Relaxed structures: HgRhF6

In HgRhF6, every Hg atom was replaced by Mg, Zn or Cd. Each began in the structure of HgRhF6, and the atoms and the lattice relaxed within its symmetry.

HgRhF6 (R-3), spin-polarized, relaxed in HISS:
{"group": "R-3", "cell": {"a": 5.376, "c": 14.556}, "sites": [["F", "18f", 0.0151, 0.2934, 0.576], ["Hg", "3a", 0, 0, 0], ["Rh", "3b", 0, 0, 0.5]]}

MgRhF6 (R-3), spin-polarized, relaxed in HISS:
{"group": "R-3", "cell": {"a": 5.165, "c": 13.451}, "sites": [["F", "18f", 0.0106, 0.6084, 0.2484], ["Mg", "3a", 0, 0, 0], ["Rh", "3b", 0, 0, 0.5]]}

ZnRhF6 (R-3), spin-polarized, relaxed in HISS:
{"group": "R-3", "cell": {"a": 5.138, "c": 13.58}, "sites": [["F", "18f", 0.0141, 0.3912, 0.2478], ["Rh", "3b", 0, 0, 0.5], ["Zn", "3a", 0, 0, 0]]}

CdRhF6 (R-3), held on the lattice of HgRhF6, spin-polarized, relaxed in r2SCAN:
{"group": "R-3", "cell": {"a": 5.148, "c": 14.638}, "sites": [["Cd", "3a", 0, 0, 0], ["F", "18f", 0.0021, 0.7001, 0.4227], ["Rh", "3b", 0, 0, 0.5]]}

CdRhF6 (R-3), held on the lattice of HgRhF6, spin-polarized, relaxed in PBEsol:
{"group": "R-3", "cell": {"a": 5.165, "c": 14.583}, "sites": [["Cd", "3a", 0, 0, 0], ["F", "18f", 0.0015, 0.7001, 0.577], ["Rh", "3b", 0, 0, 0.5]]}

CdRhF6 (R-3), held on the lattice of HgRhF6, spin-polarized, relaxed in HISS:
{"group": "R-3", "cell": {"a": 5.375, "c": 14.558}, "sites": [["Cd", "3a", 0, 0, 0], ["F", "18f", 0.0313, 0.4017, 0.2431], ["Rh", "3b", 0, 0, 0.5]]}
